Monoclinic Ga3AlNSb3 from first principles

This crystal was derived from Ga3AlNAs3 (Pm; itself made from GaAs by substitution) by replacing As by Sb.

The geometry is from r2SCAN (500 eV cutoff) under symmetry constraints. Values from PBEsol, the machine-learned potential PET-MAD-S 1.6 and the hybrid HISS follow a separate relaxation.

Computing times, on virtual CPUs of a shared AMD EPYC server
Method | k-points | One run
r2SCAN | 6×10×6 | 2.7 min on 1 CPU
PBEsol | 6×10×6 | 2.2 min on 1 CPU
r2SCAN+D4 | 6×10×6 | 1.8 min on 1 CPU
HSE06 | 6×10×6 | 83 s on 8 CPUs
HISS | 6×10×6 | 94 s on 8 CPUs
PET-MAD-S 1.6 | n/a | under 1 s on 1 CPU
One run is the wall time to compute the 8-atom cell from scratch, at fixed geometry with those k-points, plus any analysis of its bands, orbitals and charges, which differs between methods.

HISS tends to make a metal's bands too wide and its moments too large, so a GGA is often nearer to measurement. HISS is a doubly range-separated hybrid on PBE, with exact exchange only at middle range. The density of states is a broadened average over interpolated bands, and can be 20% or more from the value at the Fermi level itself.

Monoclinic, Pm (No. 6), with a = 6.611 Å, b = 3.964 Å, c = 7.096 Å, β = 90.8°
N 1a (0.617, 0, 0.331)
Al 1b (0.539, 1/2, 0.231)
Ga 1a (0.918, 0, 0.331), 1b (0.020, 1/2, 0.840), 1a (0.527, 0, 0.602)
Sb 1b (0.123, 1/2, 0.188), 1b (0.627, 1/2, 0.836), 1a (0.132, 0, 0.641)

Method | Formation energy (eV/atom) | Volume per atom (Å³) | Bulk modulus (GPa) | Density of states within 0.4 eV of E_F (states/eV per atom)
r2SCAN | −0.102 | 23.24 | n/a | 0.14
PBEsol | −0.041 | 22.92 | n/a | 0.19
PET-MAD-S 1.6 | −0.104 | 23.29 | 62 | n/a
HISS | n/a | 22.84 | n/a | 0.08

It has no band gap in r2SCAN. It has none in HSE06 or HISS either.

At 0 K, r2SCAN finds no imaginary vibration at the zone centre.